Relaxed structures: NiCl2

In NiCl2, one Cl atom in 16 (site 2 of 2) was replaced by S, Se or Te. All runs used one cell of 24 atoms, in which the atoms and the lattice relaxed.

S substituting for Cl (site 2 of 2) in NiCl2 (P63mc), 1 in 16, spin-polarized, relaxed in r2SCAN+rVV10:
{"group": "P3m1", "cell": {"a": 6.867, "c": 11.475}, "sites": [["Cl", "1b", "1/3", "2/3", 0.3901], ["Cl", "1b", "1/3", "2/3", 0.8844], ["Cl", "1c", "2/3", "1/3", 0.1154], ["Cl", "3d", 0.1667, 0.3335, 0.1155], ["Cl", "3d", 0.3333, 0.1666, 0.8845], ["Cl", "3d", 0.3349, 0.1675, 0.3831], ["Cl", "3d", 0.5007, 0.0013, 0.6156], ["Ni", "1a", 0, 0, 0.9999], ["Ni", "1c", "2/3", "1/3", 0.4987], ["Ni", "3d", 0.1628, 0.3256, 0.5026], ["Ni", "3d", 0.5, 0, 0.9999], ["S", "1a", 0, 0, 0.6078]]}

S substituting for Cl (site 2 of 2) in NiCl2 (P63mc), 1 in 16, spin-polarized, relaxed in rVV10:
{"group": "P3m1", "cell": {"a": 6.978, "c": 11.318}, "sites": [["Cl", "1b", "1/3", "2/3", 0.3882], ["Cl", "1b", "1/3", "2/3", 0.882], ["Cl", "1c", "2/3", "1/3", 0.1172], ["Cl", "3d", 0.1668, 0.3335, 0.1175], ["Cl", "3d", 0.333, 0.1665, 0.882], ["Cl", "3d", 0.3353, 0.1676, 0.381], ["Cl", "3d", 0.5008, 0.0017, 0.6182], ["Ni", "1a", 0, 0, 0.9999], ["Ni", "1c", "2/3", "1/3", 0.4989], ["Ni", "3d", 0, 0.5, 0.9998], ["Ni", "3d", 0.1623, 0.3246, 0.5036], ["S", "1a", 0, 0, 0.6075]]}

Se substituting for Cl (site 2 of 2) in NiCl2 (P63mc), 1 in 16, spin-polarized, relaxed in r2SCAN+rVV10:
{"group": "P3m1", "cell": {"a": 6.888, "c": 11.529}, "sites": [["Cl", "1b", "1/3", "2/3", 0.3848], ["Cl", "1b", "1/3", "2/3", 0.8863], ["Cl", "1c", "2/3", "1/3", 0.116], ["Cl", "3d", 0.1666, 0.3333, 0.1158], ["Cl", "3d", 0.3339, 0.1669, 0.8868], ["Cl", "3d", 0.3346, 0.1673, 0.3828], ["Cl", "3d", 0.5, 0, 0.6128], ["Ni", "1a", 0, 0, 0.0012], ["Ni", "1c", "2/3", "1/3", 0.4969], ["Ni", "3d", 0, 0.5, 0.0014], ["Ni", "3d", 0.1656, 0.3313, 0.4992], ["Se", "1a", 0, 0, 0.618]]}

Se substituting for Cl (site 2 of 2) in NiCl2 (P63mc), 1 in 16, spin-polarized, relaxed in rVV10:
{"group": "P3m1", "cell": {"a": 7.004, "c": 11.357}, "sites": [["Cl", "1b", "1/3", "2/3", 0.3821], ["Cl", "1b", "1/3", "2/3", 0.8836], ["Cl", "1c", "2/3", "1/3", 0.1177], ["Cl", "3d", 0.1666, 0.3332, 0.1176], ["Cl", "3d", 0.3339, 0.1669, 0.884], ["Cl", "3d", 0.3345, 0.1673, 0.3812], ["Cl", "3d", 0.5001, 0.0002, 0.6156], ["Ni", "1a", 0, 0, 0.001], ["Ni", "1c", "2/3", "1/3", 0.4974], ["Ni", "3d", 0.0001, 0.5001, 0.0011], ["Ni", "3d", 0.1656, 0.3312, 0.5002], ["Se", "1a", 0, 0, 0.6189]]}

Te substituting for Cl (site 2 of 2) in NiCl2 (P63mc), 1 in 16, spin-polarized, relaxed in r2SCAN+rVV10:
{"group": "P3m1", "cell": {"a": 6.923, "c": 11.729}, "sites": [["Cl", "1b", "1/3", "2/3", 0.3769], ["Cl", "1b", "1/3", "2/3", 0.8922], ["Cl", "1c", "2/3", "1/3", 0.1178], ["Cl", "3d", 0.001, 0.5005, 0.6057], ["Cl", "3d", 0.1665, 0.333, 0.1172], ["Cl", "3d", 0.3344, 0.1672, 0.3809], ["Cl", "3d", 0.3349, 0.1675, 0.8934], ["Ni", "1a", 0, 0, 0.0053], ["Ni", "1c", "2/3", "1/3", 0.4916], ["Ni", "3d", 0.0002, 0.5001, 0.0058], ["Ni", "3d", 0.1686, 0.3372, 0.4926], ["Te", "1a", 0, 0, 0.6293]]}

Te substituting for Cl (site 2 of 2) in NiCl2 (P63mc), 1 in 16, spin-polarized, relaxed in rVV10:
{"group": "P3m1", "cell": {"a": 7.037, "c": 11.518}, "sites": [["Cl", "1b", "1/3", "2/3", 0.3734], ["Cl", "1b", "1/3", "2/3", 0.8887], ["Cl", "1c", "2/3", "1/3", 0.1197], ["Cl", "3d", 0.0012, 0.5006, 0.6093], ["Cl", "3d", 0.1664, 0.3328, 0.1189], ["Cl", "3d", 0.3343, 0.1672, 0.3794], ["Cl", "3d", 0.3353, 0.1677, 0.8901], ["Ni", "1a", 0, 0, 0.0049], ["Ni", "1c", "2/3", "1/3", 0.4925], ["Ni", "3d", 0.0003, 0.5002, 0.0053], ["Ni", "3d", 0.1689, 0.3377, 0.4936], ["Te", "1a", 0, 0, 0.6306]]}
